Relaxed structures from a DFT study of Ru on Y's site in Y2O3 (Ia-3)

They can include metastable forms and reference structures, such as a clean host or a free molecule. Learned potentials proposed many of the starting structures, and made any amorphous part.

A periodic cell (O96RuY63, charge +4, atomic moments summing to 1.1 μB), relaxed in r2SCAN:
160
Lattice="-10.6087 -10.6087 0 -10.6087 0 -10.6087 0 -10.6087 -10.6087" pbc="T T T"
O -11.916 -11.843 -20.458
O -14.856 -14.403 -19.856
O -17.303 -16.961 -19.727
Y -13.597 -15.897 -18.564
Y -12.902 -10.62 -18.552
Y -15.921 -13.261 -18.227
Y -10.554 -7.949 -18.214
O -17.295 -14.865 -17.402
O -11.654 -12.098 -17.371
O -14.516 -11.641 -17.429
O -9.227 -9.578 -17.398
O -16.96 -19.727 -17.308
O -14.862 -17.402 -17.299
O -19.727 -17.304 -16.961
O -14.427 -14.531 -16.966
O -12.111 -9.232 -17.043
Y -13.263 -18.229 -15.922
Y -15.913 -15.914 -15.913
Y -18.562 -13.6 -15.9
Y -13.266 -12.926 -15.922
Y -10.605 -10.61 -15.907
Y -7.946 -8.299 -15.894
O -14.4 -19.855 -14.857
O -17.4 -17.298 -14.862
O -12.113 -14.548 -14.873
O -9.127 -11.984 -14.875
O -14.417 -9.234 -14.874
O -11.637 -17.434 -14.513
O -16.965 -14.43 -14.531
O -14.871 -12.113 -14.547
O -9.572 -9.119 -14.541
O -11.654 -6.804 -14.542
O -14.528 -16.966 -14.429
O -19.854 -14.857 -14.402
O -9.236 -14.875 -14.418
O -11.991 -11.66 -14.448
O -6.673 -9.564 -14.415
Y -15.896 -18.565 -13.598
Y -10.612 -13.265 -13.603
Y -18.227 -15.922 -13.263
Y -12.928 -15.919 -13.265
Y -3.006 -10.667 -13.273
Y -13.604 -10.611 -13.268
Y -8.301 -10.608 -13.258
Y -12.918 -5.323 -13.273
Y -10.638 -18.563 -12.898
Y -15.917 -13.268 -12.93
Y -5.325 -13.273 -12.919
Y -10.607 -7.96 -12.914
O -9.236 -17.06 -12.112
O -14.545 -14.874 -12.112
O -17.361 -11.657 -12.104
O -6.672 -11.644 -12.097
O -11.989 -9.566 -12.107
O -9.232 -6.342 -12.088
O -11.657 -14.446 -11.992
O -9.564 -12.106 -11.989
O -14.877 -9.129 -11.985
O -4.163 -9.109 -11.984
O -6.341 -6.803 -11.982
O -11.64 -3.821 -11.992
O -11.857 -20.443 -11.905
O -20.42 -11.921 -11.86
O -12.103 -17.364 -11.659
O -6.806 -14.544 -11.654
O -14.446 -11.993 -11.659
O -9.111 -9.229 -11.651
O -17.429 -14.517 -11.643
O -3.811 -11.989 -11.634
O -12.098 -6.675 -11.644
Y -13.27 -3.014 -10.668
Y -10.615 -15.909 -10.605
Y -13.266 -13.604 -10.612
Y -18.559 -12.903 -10.637
Y -7.959 -12.915 -10.606
Y -15.907 -10.61 -10.616
Y -10.609 -10.609 -10.609
Y -5.311 -10.607 -10.602
Y -13.259 -8.303 -10.612
Y -2.659 -8.314 -10.58
Y -7.952 -7.613 -10.606
Y -10.603 -5.309 -10.613
Y -5.305 -5.304 -10.609
Y -7.948 -18.203 -10.55
O -9.12 -14.543 -9.573
O -12.107 -11.989 -9.567
O -17.407 -9.228 -9.584
O -6.772 -9.225 -9.558
O -14.412 -6.673 -9.564
O -3.789 -6.7 -9.574
O -9.115 -3.853 -9.559
O -0.797 -9.296 -9.358
O -9.362 -0.774 -9.313
O -9.578 -17.396 -9.226
O -14.877 -14.415 -9.236
O -17.055 -12.108 -9.234
O -6.341 -12.088 -9.232
O -11.654 -9.111 -9.228
O -9.561 -6.771 -9.226
O -11.986 -14.875 -9.129
O -9.229 -11.652 -9.111
O -14.546 -9.574 -9.121
O -3.857 -9.56 -9.114
O -6.673 -6.344 -9.105
O -11.982 -4.157 -9.105
Y -10.611 -13.258 -8.304
Y -15.893 -7.944 -8.299
Y -5.301 -7.95 -8.288
Y -10.58 -2.655 -8.32
Y -12.917 -10.609 -7.96
Y -8.29 -5.298 -7.953
Y -2.991 -5.295 -7.955
Y -8.3 -15.894 -7.944
Y -18.212 -10.551 -7.944
Y -7.614 -10.606 -7.95
Y -10.606 -7.952 -7.614
Y -5.322 -2.653 -7.62
O -14.545 -11.654 -6.803
O -9.227 -9.557 -6.77
O -1.363 -6.36 -6.816
O -11.982 -6.342 -6.8
O -6.69 -4.251 -6.789
O -9.564 -14.413 -6.675
O -11.646 -12.098 -6.677
O -6.347 -9.104 -6.671
O -4.253 -6.787 -6.686
O -9.581 -3.784 -6.705
O -3.817 -3.919 -6.356
O -6.818 -1.362 -6.36
O -6.801 -11.983 -6.343
O -12.091 -9.233 -6.343
O -9.105 -6.67 -6.344
Y -13.272 -12.918 -5.323
Y -10.613 -10.607 -5.311
Y -5.305 -10.609 -5.304
Y -7.952 -8.291 -5.296
Y -2.656 -7.617 -5.318
Y -10.609 -5.304 -5.304
Y -5.304 -5.303 -5.304
Y 0 -5.304 -5.304
Y -7.955 -2.988 -5.296
Y -5.304 0 -5.304
O -6.791 -6.686 -4.251
O -1.491 -3.913 -4.256
O -9.107 -11.986 -4.175
O -6.356 -3.815 -3.919
O -4.258 -1.49 -3.91
O -11.991 -11.639 -3.82
O -6.702 -9.576 -3.789
O -9.564 -9.12 -3.846
O -3.923 -6.353 -3.816
Y -10.664 -13.268 -3.003
Y -5.297 -7.956 -2.991
Y -8.316 -10.597 -2.666
Y -7.621 -5.32 -2.654
O -3.915 -4.256 -1.491
O -6.361 -6.815 -1.362
O -9.303 -9.374 -0.76
Y -5.305 -5.304 0
Ru 0 0 0

A periodic cell (O96RuY63, charge -5, atomic moments summing to 1.6 μB), relaxed in r2SCAN:
160
Lattice="-10.6087 -10.6087 0 -10.6087 0 -10.6087 0 -10.6087 -10.6087" pbc="T T T"
Y -15.953 -15.941 -21.194
O -12.352 -12.171 -19.919
O -14.898 -14.444 -19.791
O -17.286 -16.936 -19.642
Y -13.606 -15.914 -18.552
Y -12.899 -10.601 -18.578
Y -10.491 -7.997 -18.282
Y -15.87 -13.234 -18.201
O -17.241 -14.819 -17.362
O -14.52 -11.63 -17.365
O -16.976 -19.654 -17.287
O -9.193 -9.563 -17.267
O -14.85 -17.382 -17.247
O -11.608 -12.099 -17.208
O -19.651 -17.255 -16.927
O -14.385 -14.514 -16.926
O -12.062 -9.233 -16.891
Y -15.965 -21.191 -15.962
Y -13.237 -18.205 -15.858
Y -21.2 -15.927 -15.941
Y -15.889 -15.886 -15.885
Y -10.598 -15.912 -15.893
Y -18.556 -13.591 -15.9
Y -13.233 -12.886 -15.892
Y -15.898 -10.59 -15.905
Y -10.595 -10.584 -15.886
Y -7.952 -8.273 -15.886
O -14.47 -19.796 -14.911
O -12.082 -14.506 -14.867
O -14.408 -9.243 -14.874
O -17.382 -17.249 -14.842
O -9.099 -11.977 -14.834
O -11.631 -17.363 -14.511
O -16.935 -14.387 -14.507
O -14.86 -12.089 -14.517
O -9.557 -9.093 -14.481
O -11.647 -6.782 -14.544
O -14.522 -16.929 -14.386
O -19.803 -14.889 -14.441
O -9.248 -14.864 -14.413
O -11.975 -11.639 -14.371
O -6.695 -9.534 -14.409
Y -15.914 -18.556 -13.601
Y -10.592 -13.249 -13.594
Y -13.596 -10.589 -13.254
Y -3.046 -10.594 -13.292
Y -12.991 -5.218 -13.343
Y -18.21 -15.871 -13.237
Y -12.889 -15.887 -13.245
Y -8.282 -10.599 -13.246
Y -5.23 -13.34 -12.983
Y -15.895 -13.239 -12.882
Y -10.625 -7.925 -12.917
Y -10.556 -18.602 -12.836
O -12.205 -19.915 -12.431
O -19.925 -12.355 -12.165
O -14.518 -14.851 -12.092
O -6.673 -11.657 -12.115
O -17.206 -11.625 -12.108
O -11.974 -9.552 -12.092
O -9.221 -6.35 -12.115
O -9.229 -16.865 -12.046
O -11.65 -14.351 -11.975
O -9.56 -12.077 -11.973
O -14.831 -9.09 -11.992
O -4.364 -9.14 -11.986
O -6.351 -6.784 -11.982
O -11.682 -3.812 -12.018
O -3.816 -12.022 -11.678
O -12.124 -6.676 -11.678
O -12.157 -17.163 -11.615
O -17.367 -14.532 -11.626
O -6.792 -14.525 -11.644
O -14.375 -11.962 -11.646
O -9.112 -9.217 -11.634
Y -2.59 -8.313 -10.689
Y -15.895 -15.912 -10.606
Y -10.609 -15.886 -10.581
Y -13.259 -13.583 -10.596
Y -18.602 -12.91 -10.578
Y -7.932 -12.894 -10.62
Y -15.906 -10.572 -10.602
Y -10.603 -10.588 -10.599
Y -5.285 -10.635 -10.617
Y -13.254 -8.275 -10.606
Y -7.951 -7.604 -10.604
Y -10.63 -5.3 -10.641
Y -13.275 -3.017 -10.584
Y -8.098 -18.257 -10.463
Ru -10.204 -20.015 -10.264
O -9.104 -14.435 -9.554
O -12.096 -11.957 -9.56
O -17.27 -9.168 -9.576
O -6.809 -9.233 -9.568
O -3.819 -6.691 -9.581
O -9.121 -4.012 -9.607
O -14.413 -6.685 -9.537
O -14.884 -14.41 -9.255
O -16.893 -12.038 -9.254
O -6.349 -12.107 -9.209
O -11.64 -9.101 -9.222
O -9.57 -6.826 -9.236
O -9.604 -17.119 -9.085
O -11.999 -14.807 -9.095
O -9.228 -11.606 -9.11
O -3.965 -9.593 -9.116
O -14.488 -9.546 -9.102
O -1.242 -8.963 -9.099
O -6.681 -6.348 -9.115
O -11.996 -4.371 -9.147
O -9.086 -1.34 -8.89
Y -10.611 -13.227 -8.282
Y -5.28 -7.959 -8.315
Y -15.901 -7.947 -8.282
Y -10.656 -2.64 -8.308
Y -18.35 -10.5 -8.081
Y -8.309 -5.298 -7.962
Y -2.985 -5.316 -7.969
Y -8.278 -15.835 -7.935
Y -12.922 -10.611 -7.93
Y -7.605 -10.595 -7.946
Y -10.608 -7.951 -7.6
Y -5.339 -2.609 -7.638
O -14.553 -11.639 -6.8
O -9.241 -9.567 -6.805
O -11.983 -6.347 -6.776
O -1.374 -6.327 -6.801
O -6.69 -4.24 -6.805
O -9.542 -14.376 -6.678
O -11.682 -12.1 -6.674
O -6.343 -9.108 -6.688
O -4.25 -6.791 -6.686
O -9.587 -3.847 -6.685
O -3.818 -3.914 -6.445
O -6.824 -1.35 -6.365
O -6.782 -11.968 -6.338
O -12.119 -9.212 -6.345
O -9.115 -6.69 -6.348
Y -10.653 -10.609 -5.277
Y -7.961 -8.307 -5.287
Y -2.625 -7.615 -5.325
Y -7.975 -2.971 -5.341
Y -13.353 -12.978 -5.231
Y -5.238 -5.223 -5.236
O -9.161 -11.993 -4.367
O -6.803 -6.678 -4.251
O -1.405 -3.937 -4.342
O -9.571 -9.126 -3.963
O -4.366 -1.397 -3.961
O -6.445 -3.795 -3.931
O -12.036 -11.68 -3.813
O -6.672 -9.58 -3.839
O -3.927 -6.431 -3.812
Y -10.599 -13.267 -3.01
Y -5.333 -7.954 -2.976
Y -8.286 -10.69 -2.657
Y -7.62 -5.314 -2.619
O -6.33 -6.779 -1.377
O -3.949 -4.34 -1.392
O -8.841 -9.21 -1.238

A periodic cell (O96RuY63, charge -4, atomic moments summing to 1 μB), relaxed in r2SCAN:
160
Lattice="-10.6087 -10.6087 0 -10.6087 0 -10.6087 0 -10.6087 -10.6087" pbc="T T T"
O -12.353 -12.173 -19.93
O -14.895 -14.446 -19.824
O -17.281 -16.924 -19.662
Y -13.604 -15.921 -18.561
Y -12.897 -10.605 -18.58
Y -10.493 -8.001 -18.279
Y -15.872 -13.241 -18.208
O -17.244 -14.824 -17.361
O -14.522 -11.636 -17.369
O -16.958 -19.678 -17.283
O -14.849 -17.387 -17.254
O -9.189 -9.567 -17.265
O -11.612 -12.102 -17.214
O -19.669 -17.254 -16.908
O -14.386 -14.521 -16.94
O -12.062 -9.233 -16.886
Y -13.238 -18.215 -15.862
Y -15.889 -15.893 -15.886
Y -18.562 -13.595 -15.902
Y -13.233 -12.893 -15.898
Y -15.897 -10.595 -15.908
Y -10.595 -10.596 -15.891
Y -7.945 -8.282 -15.889
O -14.466 -19.833 -14.912
O -12.076 -14.513 -14.868
O -14.412 -9.223 -14.87
O -17.381 -17.259 -14.844
O -9.091 -11.99 -14.837
O -11.631 -17.371 -14.516
O -16.947 -14.395 -14.509
O -14.858 -12.09 -14.52
O -9.548 -9.105 -14.484
O -11.647 -6.804 -14.533
O -14.522 -16.948 -14.389
O -19.834 -14.892 -14.438
O -9.223 -14.864 -14.42
O -11.974 -11.647 -14.372
O -6.688 -9.563 -14.412
Y -15.915 -18.569 -13.602
Y -10.591 -13.257 -13.597
Y -13.598 -10.594 -13.257
Y -3.034 -10.61 -13.294
Y -12.939 -5.31 -13.277
Y -18.216 -15.878 -13.24
Y -12.89 -15.897 -13.247
Y -8.293 -10.604 -13.25
Y -5.316 -13.277 -12.933
Y -15.899 -13.244 -12.884
Y -10.606 -7.952 -12.913
Y -10.554 -18.607 -12.836
O -12.201 -19.931 -12.438
O -19.934 -12.363 -12.164
O -14.52 -14.855 -12.089
O -6.685 -11.659 -12.108
O -17.212 -11.636 -12.106
O -11.973 -9.562 -12.095
O -9.221 -6.36 -12.116
O -9.222 -16.867 -12.046
O -11.651 -14.355 -11.976
O -9.563 -12.083 -11.974
O -14.832 -9.088 -11.999
O -4.36 -9.149 -11.992
O -6.35 -6.79 -11.985
O -11.68 -3.838 -12.009
O -3.835 -12.017 -11.679
O -12.114 -6.694 -11.675
O -12.155 -17.174 -11.624
O -17.369 -14.54 -11.627
O -6.809 -14.52 -11.645
O -14.375 -11.968 -11.649
O -9.11 -9.226 -11.635
Y -2.583 -8.321 -10.692
Y -15.896 -15.917 -10.608
Y -10.617 -15.898 -10.584
Y -5.337 -15.939 -10.606
Y -13.26 -13.59 -10.598
Y -18.601 -12.914 -10.578
Y -7.953 -12.895 -10.602
Y -15.909 -10.577 -10.611
Y -10.604 -10.594 -10.603
Y -5.285 -10.624 -10.605
Y -13.256 -8.292 -10.606
Y -7.948 -7.609 -10.608
Y -10.615 -5.309 -10.626
Y -13.273 -3.01 -10.596
Y -8.099 -18.264 -10.463
Ru -10.201 -20.018 -10.266
O -12.097 -11.96 -9.565
O -17.266 -9.17 -9.577
O -6.81 -9.238 -9.571
O -14.413 -6.684 -9.563
O -3.815 -6.693 -9.58
O -9.123 -4.016 -9.606
O -9.111 -14.444 -9.548
O -14.879 -14.42 -9.234
O -6.352 -12.11 -9.211
O -16.887 -12.041 -9.249
O -11.639 -9.103 -9.228
O -9.569 -6.833 -9.236
O -11.998 -4.375 -9.153
O -9.603 -17.124 -9.082
O -12.005 -14.814 -9.089
O -9.231 -11.611 -9.109
O -3.962 -9.597 -9.12
O -14.489 -9.543 -9.11
O -1.238 -8.969 -9.098
O -6.683 -6.354 -9.118
O -9.084 -1.342 -8.891
Y -10.609 -13.234 -8.296
Y -5.282 -7.972 -8.332
Y -15.901 -7.945 -8.287
Y -10.656 -2.641 -8.311
Y -18.349 -10.501 -8.083
Y -12.917 -10.595 -7.953
Y -8.323 -5.308 -7.971
Y -2.992 -5.32 -7.967
Y -8.28 -15.841 -7.929
Y -7.604 -10.602 -7.947
Y -10.609 -7.954 -7.601
Y -5.341 -2.615 -7.635
O -14.541 -11.644 -6.819
O -9.24 -9.572 -6.809
O -11.983 -6.352 -6.778
O -1.386 -6.325 -6.793
O -6.7 -4.261 -6.822
O -9.566 -14.382 -6.672
O -11.677 -12.093 -6.69
O -6.344 -9.113 -6.694
O -4.266 -6.811 -6.699
O -9.582 -3.85 -6.684
O -12.117 -9.216 -6.351
O -3.838 -3.934 -6.364
O -6.812 -1.37 -6.358
O -6.782 -11.974 -6.339
O -9.114 -6.699 -6.349
Y -10.611 -15.925 -5.326
Y -13.285 -12.93 -5.321
Y -10.636 -10.598 -5.279
Y -7.968 -8.327 -5.292
Y -2.627 -7.614 -5.328
Y -10.596 -5.311 -5.285
Y -5.323 -5.314 -5.324
Y -7.969 -2.983 -5.341
Y -5.349 0.001 -5.349
O -9.166 -12.001 -4.366
O -6.817 -6.694 -4.269
O -1.528 -3.957 -4.293
O -9.569 -9.133 -3.964
O -4.312 -1.524 -3.976
O -6.359 -3.823 -3.947
O -12.024 -11.685 -3.836
O -6.669 -9.582 -3.837
O -3.943 -6.35 -3.835
Y -10.609 -13.27 -2.999
Y -5.33 -7.955 -2.985
Y -8.286 -10.697 -2.655
Y -7.614 -5.322 -2.622
O -3.964 -4.293 -1.517
O -6.319 -6.773 -1.392
O -8.837 -9.214 -1.241

A periodic cell (O48RuY31, charge +5), relaxed in HSE06:
80
Lattice="0 0 -10.6087 0 10.6087 0 10.6087 0 0" pbc="T T T"
Y 7.883 2.336 -10.6
Y 2.703 3.043 -10.532
O 9.348 9.424 -9.939
O 3.839 1.388 -9.579
O 6.815 3.914 -9.582
O 1.476 6.774 -9.563
O 9.934 1.26 -9.428
O 1.182 9.935 -9.35
O 6.346 6.812 -9.253
O 1.031 3.84 -9.222
O 4.155 9.126 -9.23
O 6.773 1.048 -9.134
O 3.918 4.26 -9.112
O 9.225 6.456 -9.127
Y 5.333 2.68 -8.285
Y 0.011 7.885 -8.275
Y 3.043 0.079 -7.907
Y 2.326 5.334 -7.931
Y 7.613 5.332 -7.945
Y 8.272 10.6 -7.887
Y 0.078 2.703 -7.567
Y 5.271 7.939 -7.616
O 1.388 1.032 -6.771
O 9.249 4.263 -6.813
O 3.906 6.361 -6.778
O 9.555 9.129 -6.777
O 6.694 9.577 -6.82
O 4.259 1.5 -6.692
O 6.361 3.831 -6.703
O 1.028 6.815 -6.696
O 9.125 1.381 -6.456
O 1.498 3.919 -6.352
O 6.778 6.701 -6.367
O 3.797 9.25 -6.348
Y 5.303 0 -5.309
Y 2.678 2.327 -5.277
Y 7.94 2.993 -5.338
Y 0.001 5.301 -5.305
Y 5.305 5.307 -5.306
Y 2.666 7.615 -5.278
Y 7.926 8.281 -5.332
Y 0.001 10.607 -5.309
O 6.809 1.358 -4.264
O 3.832 3.908 -4.25
O 9.111 6.687 -4.266
O 1.482 9.226 -4.155
O 9.576 3.791 -3.916
O 4.243 6.778 -3.91
O 6.345 9.112 -3.923
O 3.914 1.029 -3.796
O 1.048 1.476 -3.836
O 6.7 4.244 -3.834
O 1.357 6.347 -3.799
O 9.22 9.579 -3.845
Y 5.331 2.667 -2.994
Y 10.524 7.905 -3.047
Y 2.336 0.011 -2.727
Y 2.992 5.271 -2.672
Y 8.28 5.278 -2.683
Y 7.563 10.525 -2.705
Y 10.601 2.725 -2.339
Y 5.278 7.928 -2.331
O 1.38 4.156 -1.484
O 6.687 6.346 -1.5
O 3.833 9.557 -1.481
O 6.455 1.483 -1.385
O 4.262 3.8 -1.359
O 9.578 6.766 -1.39
O 9.424 0.672 -1.263
O 0.674 9.348 -1.186
O 9.128 3.833 -1.055
O 3.79 6.694 -1.035
O 6.765 9.221 -1.031
O 1.259 1.184 -0.675
Y 7.905 7.563 -0.086
Ru 0 0 -0.002
Y 5.301 0.002 -0.004
Y 5.303 5.305 0
Y 10.605 5.302 0
Y 2.723 8.273 -0.01

A periodic cell (O48RuY31, charge +4, net moment 1 μB), relaxed in HSE06:
80
Lattice="0 0 -10.6087 0 10.6087 0 10.6087 0 0" pbc="T T T"
Y 7.91 2.312 -10.596
Y 2.69 3.032 -10.531
O 9.337 9.407 -9.904
O 3.847 1.39 -9.577
O 6.821 3.911 -9.578
O 1.48 6.767 -9.567
O 9.892 1.273 -9.405
O 6.349 6.813 -9.254
O 1.203 9.895 -9.34
O 1.034 3.85 -9.22
O 4.154 9.127 -9.233
O 6.765 1.044 -9.13
O 3.921 4.26 -9.112
O 9.229 6.454 -9.13
Y 5.332 2.675 -8.289
Y 0.015 7.91 -8.298
Y 3.029 0.079 -7.92
Y 2.321 5.332 -7.937
Y 7.616 5.333 -7.949
Y 8.295 10.595 -7.913
Y 0.078 2.689 -7.58
Y 5.275 7.947 -7.62
O 1.39 1.035 -6.76
O 9.249 4.258 -6.816
O 3.908 6.365 -6.78
O 9.564 9.129 -6.772
O 6.696 9.577 -6.824
O 4.259 1.498 -6.69
O 6.364 3.831 -6.701
O 1.031 6.822 -6.7
O 9.125 1.379 -6.455
O 1.498 3.922 -6.351
O 6.776 6.699 -6.368
O 3.794 9.25 -6.353
Y 5.303 -0.001 -5.306
Y 10.607 0 -5.307
Y 2.673 2.322 -5.278
Y 7.946 2.992 -5.335
Y 5.303 5.304 -5.307
Y 10.607 5.304 -5.307
Y 2.661 7.617 -5.278
Y 7.933 8.286 -5.337
O 6.812 1.357 -4.261
O 9.108 6.687 -4.263
O 3.83 3.909 -4.246
O 1.48 9.23 -4.16
O 9.576 3.786 -3.914
O 4.243 6.777 -3.913
O 6.348 9.109 -3.924
O 9.216 9.572 -3.854
O 3.91 1.032 -3.789
O 1.043 1.479 -3.841
O 6.698 4.244 -3.834
O 1.357 6.35 -3.798
Y 5.332 2.662 -2.994
Y 10.529 7.918 -3.033
Y 2.312 0.012 -2.701
Y 2.991 5.276 -2.664
Y 8.285 5.275 -2.677
Y 7.577 10.53 -2.694
Y 10.59 2.698 -2.316
Y 5.274 7.934 -2.325
O 1.377 4.154 -1.485
O 6.686 6.349 -1.502
O 3.841 9.565 -1.483
O 6.452 1.481 -1.381
O 4.257 3.795 -1.36
O 9.572 6.758 -1.394
O 9.404 0.713 -1.274
O 0.714 9.335 -1.209
O 9.127 3.841 -1.046
O 3.786 6.697 -1.035
O 6.759 9.218 -1.038
O 1.269 1.201 -0.709
Y 7.916 7.576 -0.082
Y 5.304 -0.001 -0.002
Ru 10.608 0 -0.002
Y -0.001 5.304 -0.003
Y 5.303 5.303 -0.003
Y 2.696 8.296 -0.019

A periodic cell (O48RuY31, charge +3, net moment 2 μB), relaxed in HSE06:
80
Lattice="0 0 -10.6087 0 10.6087 0 10.6087 0 0" pbc="T T T"
Y 7.944 2.285 -10.581
Y 2.675 3.026 -10.537
O 9.324 9.401 -9.893
O 3.84 1.39 -9.577
O 6.823 3.914 -9.572
O 1.484 6.756 -9.57
O 9.813 1.305 -9.361
O 6.354 6.814 -9.253
O 1.23 9.857 -9.336
O 1.04 3.86 -9.218
O 4.162 9.129 -9.236
O 6.743 1.041 -9.123
O 3.919 4.26 -9.115
O 9.233 6.456 -9.128
Y 5.329 2.672 -8.294
Y 0.026 7.944 -8.328
Y 7.618 5.33 -7.952
Y 8.32 0.003 -7.937
Y 3.015 0.07 -7.934
Y 2.314 5.332 -7.94
Y 0.064 2.667 -7.603
Y 5.28 7.955 -7.623
O 1.391 1.039 -6.753
O 9.248 4.255 -6.817
O 3.912 6.365 -6.783
O 9.567 9.131 -6.774
O 6.697 9.576 -6.826
O 4.255 1.496 -6.692
O 6.361 3.829 -6.699
O 1.028 6.829 -6.707
O 9.124 1.379 -6.43
O 1.494 3.921 -6.352
O 6.778 6.696 -6.368
O 3.793 9.249 -6.356
Y 5.304 0 -5.308
Y 2.666 2.316 -5.275
Y 7.949 2.994 -5.33
Y -0.001 5.304 -5.306
Y 5.303 5.304 -5.306
Y 2.656 7.614 -5.285
Y 7.94 8.293 -5.338
Y -0.001 10.607 -5.307
O 6.814 1.36 -4.257
O 9.113 6.687 -4.262
O 3.829 3.912 -4.247
O 1.484 9.229 -4.182
O 9.578 3.778 -3.906
O 4.245 6.78 -3.914
O 6.351 9.112 -3.922
O 9.215 9.57 -3.861
O 3.909 1.031 -3.789
O 1.038 1.477 -3.841
O 6.695 4.242 -3.83
O 1.358 6.354 -3.796
Y 5.325 2.652 -2.991
Y 10.542 7.941 -3.011
Y 2.989 5.277 -2.662
Y 8.293 5.277 -2.674
Y 7.591 10.537 -2.679
Y 2.285 10.607 -2.677
Y 10.581 2.664 -2.286
Y 5.279 7.936 -2.319
O 1.373 4.153 -1.485
O 6.687 6.348 -1.499
O 3.862 9.566 -1.492
O 6.446 1.48 -1.378
O 4.254 3.794 -1.36
O 9.567 6.748 -1.396
O 9.376 0.751 -1.278
O 0.794 9.303 -1.252
O 9.121 3.851 -1.045
O 3.782 6.694 -1.043
O 6.767 9.218 -1.036
O 1.282 1.206 -0.72
Y 7.931 7.582 -0.078
Y 5.302 0 -0.004
Ru 10.607 0 -0.002
Y 5.303 5.305 -0.002
Y 10.606 5.303 -0.002
Y 2.663 8.323 -0.031

A periodic cell (O48RuY31, charge +2, net moment 3 μB), relaxed in HSE06:
80
Lattice="0 0 -10.6087 0 10.6087 0 10.6087 0 0" pbc="T T T"
Y 7.965 2.267 -10.592
Y 2.657 3.002 -10.554
O 9.297 9.355 -9.804
O 3.851 1.392 -9.569
O 6.823 3.91 -9.576
O 1.485 6.745 -9.573
O 9.802 1.309 -9.358
O 6.356 6.816 -9.25
O 1.253 9.801 -9.301
O 1.041 3.852 -9.218
O 4.179 9.127 -9.235
O 6.744 1.038 -9.126
O 3.919 4.256 -9.116
O 9.231 6.43 -9.129
Y 5.332 2.666 -8.298
Y 0.019 7.966 -8.344
Y 3.002 0.057 -7.953
Y 7.617 5.322 -7.961
Y 8.34 10.59 -7.968
Y 2.312 5.333 -7.945
Y 0.056 2.658 -7.608
Y 5.284 7.957 -7.621
O 1.392 1.042 -6.759
O 9.247 4.252 -6.817
O 3.916 6.363 -6.785
O 6.697 9.572 -6.827
O 4.255 1.495 -6.691
O 6.362 3.826 -6.694
O 1.034 6.824 -6.701
O 9.568 9.122 -6.748
O 9.126 1.375 -6.432
O 1.494 3.92 -6.355
O 6.782 6.691 -6.367
O 3.793 9.248 -6.359
Y 5.304 0 -5.308
Y 2.665 2.313 -5.278
Y 7.956 2.99 -5.326
Y 0 5.303 -5.306
Y 5.304 5.305 -5.306
Y 2.649 7.618 -5.289
Y 7.941 8.296 -5.334
Y 0 10.608 -5.307
O 6.815 1.361 -4.253
O 9.114 6.688 -4.259
O 3.825 3.917 -4.248
O 1.481 9.232 -4.181
O 1.037 1.486 -3.866
O 9.571 3.783 -3.913
O 4.243 6.783 -3.919
O 6.35 9.114 -3.923
O 9.215 9.568 -3.855
O 3.91 1.035 -3.788
O 6.691 4.244 -3.828
O 1.36 6.357 -3.795
Y 5.321 2.65 -2.993
Y 10.548 7.951 -3.006
Y 2.989 5.284 -2.654
Y 8.295 5.276 -2.669
Y 7.605 10.55 -2.66
Y 2.266 0.02 -2.646
Y 10.589 2.643 -2.27
Y 5.276 7.942 -2.315
O 1.374 4.179 -1.483
O 6.687 6.351 -1.497
O 3.861 9.568 -1.489
O 6.429 1.482 -1.379
O 4.251 3.794 -1.363
O 9.567 6.756 -1.395
O 9.353 0.808 -1.313
O 0.805 9.299 -1.256
O 9.121 3.863 -1.042
O 3.783 6.698 -1.039
O 6.755 9.216 -1.043
O 1.309 1.253 -0.809
Y 7.95 7.605 -0.061
Y 5.302 0 -0.003
Ru 10.607 -0.001 -0.003
Y 5.303 5.305 -0.002
Y 10.606 5.303 -0.002
Y 2.642 8.341 -0.02

A periodic cell (O48RuY31, charge +1, net moment 2 μB), relaxed in HSE06:
80
Lattice="0 0 -10.6087 0 10.6087 0 10.6087 0 0" pbc="T T T"
Y 7.977 2.262 -10.593
Y 2.642 2.991 -10.57
O 9.259 9.326 -9.729
O 3.839 1.387 -9.572
O 6.818 3.916 -9.57
O 1.487 6.726 -9.575
O 9.726 1.349 -9.328
O 1.283 9.725 -9.262
O 1.038 3.84 -9.223
O 6.356 6.817 -9.246
O 4.2 9.126 -9.235
O 6.726 1.036 -9.123
O 3.918 4.256 -9.118
O 9.231 6.41 -9.129
Y 5.324 2.661 -8.306
Y 0.019 7.979 -8.348
Y 2.989 0.038 -7.968
Y 2.304 5.324 -7.95
Y 7.615 5.321 -7.962
Y 8.345 10.591 -7.981
Y 0.039 2.643 -7.62
Y 5.286 7.96 -7.617
O 1.387 1.039 -6.77
O 9.242 4.252 -6.82
O 3.917 6.357 -6.789
O 6.692 9.567 -6.822
O 4.256 1.493 -6.692
O 6.357 3.822 -6.693
O 1.04 6.819 -6.695
O 9.57 9.12 -6.73
O 9.125 1.376 -6.412
O 1.493 3.919 -6.354
O 6.785 6.69 -6.361
O 3.791 9.243 -6.359
Y -0.001 0 -5.308
Y 5.303 -0.001 -5.307
Y 2.66 2.306 -5.286
Y 7.959 2.994 -5.324
Y 5.304 5.304 -5.306
Y 10.607 5.304 -5.307
Y 2.648 7.616 -5.29
Y 7.947 8.302 -5.326
O 6.816 1.365 -4.254
O 3.821 3.918 -4.253
O 9.114 6.688 -4.26
O 1.481 9.233 -4.202
O 1.036 1.487 -3.883
O 9.566 3.789 -3.918
O 4.249 6.786 -3.921
O 6.35 9.114 -3.923
O 3.915 1.041 -3.792
O 6.689 4.25 -3.824
O 1.364 6.357 -3.794
O 9.22 9.57 -3.844
Y 5.32 2.649 -2.996
Y 10.565 7.966 -2.994
Y 2.992 5.287 -2.651
Y 8.302 5.285 -2.664
Y 2.263 0.018 -2.632
Y 7.617 10.567 -2.646
Y 10.588 2.63 -2.266
Y 5.283 7.947 -2.309
O 1.375 4.198 -1.485
O 6.687 6.352 -1.496
O 3.881 9.571 -1.49
O 9.322 0.886 -1.354
O 6.407 1.482 -1.379
O 4.25 3.791 -1.368
O 9.569 6.768 -1.39
O 0.883 9.258 -1.287
O 9.119 3.882 -1.039
O 3.788 6.693 -1.044
O 6.766 9.221 -1.041
O 1.345 1.28 -0.882
Y 5.303 0 -0.003
Ru 10.606 -0.001 -0.003
Y 5.303 5.304 -0.003
Y 10.607 5.304 -0.002
Y 7.965 7.617 -0.044
Y 2.63 8.346 -0.02
